Cs3FeO4 (I4/mmm)

Cs3FeO4 was derived from K3OsO4 (I4/mmm) by replacing Os by Fe, then replacing K by Cs.

Method
We optimised the atoms and lattice with plane-wave HSE06 in VASP, keeping the symmetry. For comparison we relaxed it with r2SCAN (VASP) and the machine-learned potential MACE-MPA-0.

Computing times, on virtual CPUs of a shared AMD EPYC server
Method | k-points | One run
HSE06 (VASP) | 3×3×3 | 10 min on 16 CPUs
r2SCAN (VASP) | 9×9×9 | 4.3 min on 16 CPUs
LAK (VASP) | 9×9×9 | 9.5 min on 8 CPUs
SCAN+rVV10 (VASP) | 9×9×9 | 6 min on 16 CPUs
HSE03 (VASP) | 3×3×3 | 12 min on 16 CPUs
MACE-MPA-0 | n/a | under 1 s on 1 CPU
One run is the wall time to compute the 8-atom cell from scratch, at fixed geometry with those k-points, plus any analysis of its bands, orbitals and charges, which differs between methods. Semilocal runs correct the energies, forces and stresses of HSE06 (VASP) and HSE03 (VASP) for a coarse k-mesh, and a single run's time leaves them out.

A machine-learned potential finds that this structure, once disturbed, distorts and gains at least 52 meV per atom. The HSE06 k-mesh is coarse, which can put its gap about 0.05 eV off. The spins were started parallel, and another order may lie lower.

Properties
Property | HSE06 | r2SCAN | MACE-MPA-0
Band gap (eV) | 1.06 | 0.48 | n/a
Formation energy (eV/atom) | −1.170 | −1.393 | n/a
Spin moment per atom (μB) | 0.62 | 0.62 | n/a
Volume per atom (Å³) | 23.37 | 22.86 | 23.12
Bulk modulus (GPa) | n/a | n/a | 26
Harmonic-mean hole mass (m_e) | n/a | 1.78 | n/a

Local-orbital LDA in the program SIESTA disagrees on the band gap, giving 0.09 eV. PBEsol in the program VASP disagrees on the band gap, giving 0.12 eV. PBEsol+DMFT in the program w2dynamics has no result, as its self-consistent loop didn't settle.

Stability
At 0 K, MACE-MPA-0 finds it unstable, with imaginary vibration at the zone centre (down to 96i cm⁻¹).

Structure
The crystal is tetragonal (I4/mmm). Its primitive cell in POSCAR format:
Cs3FeO4
1.0
-3.369 3.369 4.1173
3.369 -3.369 4.1173
3.369 3.369 -4.1173
O Cs Fe
4 3 1
Direct
0.3134 0.3134 0.6269
0.6866 0.6866 0.3731
0.3134 0.6866 0
0.6866 0.3134 0
0 0 0
0.75 0.25 0.5
0.25 0.75 0.5
0.5 0.5 0

Fe has 4 O at 1.78 Å.